Monoclinic BaMoAsPO8 from first principles

BaMoAsPO8 was built from BaMoP2O8 (C2/m) by replacing 50% of the P by As in an ordered pattern.

Method
PBEsol: plane-wave DFT (VASP), gave the structure
SevenNet-l3i5: machine-learned potential, relaxed for itself

Computing times, on virtual CPUs of a shared server
Method | k-points | One run
PBEsol (VASP) | 8×8×5 | 4 min on 12 CPUs
MS2 (VASP) | 8×8×5 | 9.5 min on 16 CPUs
SevenNet-l3i5 | n/a | under 1 s on 1 CPU
One run is the wall time to compute the 12-atom cell from scratch, at fixed geometry with those k-points, plus any analysis of its bands, orbitals and charges, which differs between methods.

PBEsol often misses the gap of magnetic compounds like this one. The formation energy's elemental references include orthorhombic P. The spins were started parallel, and another order may lie lower.

Structure
data_BaMoAsPO8
_symmetry_space_group_name_H-M 'Cm'
_symmetry_Int_Tables_number 8
_cell_length_a 8.341
_cell_length_b 5.424
_cell_length_c 7.753
_cell_angle_alpha 90
_cell_angle_beta 93.93
_cell_angle_gamma 90
loop_
_atom_site_label
_atom_site_fract_x
_atom_site_fract_y
_atom_site_fract_z
O1 0.0231 0.2659 0.3138
O2 0.6861 0 0.1084
O3 0.4869 0.2578 0.6904
O4 0.2331 0 0.5314
O5 0.7645 0 0.4376
O6 0.3048 0 0.9116
As1 0.3667 0 0.7095
P1 0.6297 0 0.2905
Mo1 0.9995 0 0.4955
Ba1 0.9956 0 0.0072

Ba has 6 O at 2.73 to 2.78 Å; Mo has 6 O at 1.95 to 2.04 Å; As has 4 O at 1.68 to 1.73 Å.

Stability
At 0 K, SevenNet-l3i5 finds a vibration that is very soft or unstable. Its PBEsol energy of mixing from BaMoP2O8 and BaMoAs2O8 in the C2/m structure is +5 meV/atom.

Properties
Property | Method and value
Formation energy (eV/atom) | PBEsol gives −2.126
Spin moment per atom (μB) | PBEsol gives 0.17
Volume per atom (Å³) | PBEsol gives 14.58, SevenNet-l3i5 gives 15.51
Bulk modulus (GPa) | SevenNet-l3i5 gives 54

It has no band gap in PBEsol.